Trigonal TaNbTi2C3 from first principles

TaNbTi2C3 was derived from TaNbW2C3 (R3m; itself made from Ta4C3 by substitution) by replacing W by Ti.

Method
Structure relaxed by r2SCAN in a DFT program. Relaxed separately: the hybrid HSE06, PBEsol and the machine-learned potential PET-MAD-S 1.6.

Computing times, on virtual CPUs of a shared AMD EPYC server
Method | k-points | One run
r2SCAN | 14×14×14 | 2.6 min on 1 CPU
PBEsol | 14×14×14 | 89 s on 1 CPU
HSE06 | 11×11×11 | 2.2 min on 12 CPUs
PET-MAD-S 1.6 | n/a | under 1 s on 1 CPU
One run is the wall time to compute the 7-atom cell from scratch, at fixed geometry with those k-points, plus any analysis of its bands, orbitals and charges, which differs between methods.

The formation energy's elemental references include diamond-cubic C. HSE06 tends to make a metal's bands too wide and its moments too large, so a GGA is often nearer to measurement. The density of states is a broadened average over interpolated bands, and can be 20% or more from the value at the Fermi level itself.

Structure
The crystal is trigonal, R3m (No. 160, hexagonal axes), with a = 3.110 Å, c = 29.959 Å. Its sites are C 3a (0, 0, 0.5026), 3a (0, 0, 0.9955), 3a (0, 0, 0.0853); Nb 3a (0, 0, 0.2075); Ta 3a (0, 0, 0.3755); Ti 3a (0, 0, 0.6267), 3a (0, 0, 0.7919).

Stability
At 0 K, PBEsol finds it unstable against strain.

Properties
Method | Formation energy (eV/atom) | Volume per atom (Å³) | Density of states at E_F (states/eV per atom) | Highest phonon at Γ (cm⁻¹)
r2SCAN | −0.816 | 11.95 | 0.46 | n/a
HSE06 | −0.818 | 11.82 | 0.31 | n/a
PBEsol | −0.743 | 11.68 | 0.48 | 697
PET-MAD-S 1.6 | −0.827 | 11.98 | n/a | 692

It has no band gap in r2SCAN, and the states at the Fermi level are mainly Ti d and Nb d. It has none in HSE06 either.